Relaxed structures: Sr2In2Se5

In Sr2In2Se5, every In atom was replaced by Al, Sc, Ga or Tl. Each began in the structure of Sr2In2Se5, and the atoms and the lattice relaxed within its symmetry.

Sr2Al2Se5 (Ima2), relaxed in PBEsol (GPAW):
{"group": "Ima2", "cell": {"a": 17.97, "b": 7.483, "c": 6.962}, "sites": [["Al", "4a", 0, 0, 0.5081], ["Al", "4b", 0.25, 0.0937, 0.4618], ["Se", "4b", 0.25, 0.1167, 0.1115], ["Se", "8c", 0.0223, 0.2372, 0.2559], ["Se", "8c", 0.1425, 0.5715, 0.0541], ["Sr", "8c", 0.102, 0.5417, 0.4928]]}

Sr2Sc2Se5 (Ima2), relaxed in PBEsol (GPAW):
{"group": "Ima2", "cell": {"a": 19.007, "b": 7.53, "c": 7.106}, "sites": [["Sc", "4a", 0, 0, 0.5169], ["Sc", "4b", 0.25, 0.0834, 0.4546], ["Se", "4b", 0.25, 0.0998, 0.09], ["Se", "8c", 0.0194, 0.2402, 0.2581], ["Se", "8c", 0.1404, 0.575, 0.057], ["Sr", "8c", 0.1012, 0.5378, 0.4977]]}

Sr2Ga2Se5 (Ima2), unstable to distortion according to a learned potential, relaxed in PBEsol (GPAW):
{"group": "Ima2", "cell": {"a": 17.977, "b": 7.612, "c": 7.002}, "sites": [["Ga", "4a", 0, 0, 0.4949], ["Ga", "4b", 0.25, 0.0954, 0.4654], ["Se", "4b", 0.25, 0.1145, 0.1117], ["Se", "8c", 0.0232, 0.2371, 0.255], ["Se", "8c", 0.1428, 0.5738, 0.0607], ["Sr", "8c", 0.1018, 0.5432, 0.4917]]}

Sr2Tl2Se5 (Ima2), unstable to distortion according to a learned potential, relaxed in PBEsol (GPAW):
{"group": "Ima2", "cell": {"a": 18.757, "b": 7.836, "c": 7.41}, "sites": [["Se", "4b", 0.25, 0.0933, 0.0929], ["Se", "8c", 0.0264, 0.2369, 0.2476], ["Se", "8c", 0.142, 0.5958, 0.0841], ["Sr", "8c", 0.1, 0.5378, 0.4842], ["Tl", "4a", 0, 0, 0.5009], ["Tl", "4b", 0.25, 0.0863, 0.4616]]}

Sr2Ga2Se5 (Ima2), held on the lattice of Sr2In2Se5, relaxed in r2SCAN (VASP):
{"group": "Ima2", "cell": {"a": 18.763, "b": 7.784, "c": 7.357}, "sites": [["Ga", "4a", 0, 0, 0.461], ["Ga", "4b", 0.25, 0.0912, 0.4774], ["Se", "4b", 0.25, 0.1246, 0.1304], ["Se", "8c", 0.0204, 0.2386, 0.2615], ["Se", "8c", 0.1427, 0.5692, 0.0603], ["Sr", "8c", 0.1043, 0.5398, 0.4873]]}

Sr2Ga2Se5 (Ima2), held on the lattice of Sr2In2Se5, relaxed in PBEsol (GPAW):
{"group": "Ima2", "cell": {"a": 18.517, "b": 7.732, "c": 7.292}, "sites": [["Ga", "4a", 0, 0, 0.5252], ["Ga", "4b", 0.25, 0.5927, 0.0252], ["Se", "4b", 0.25, 0.6198, 0.3734], ["Se", "8c", 0.02, 0.7381, 0.2451], ["Se", "8c", 0.1412, 0.0696, 0.4371], ["Sr", "8c", 0.1028, 0.0402, 0.0124]]}
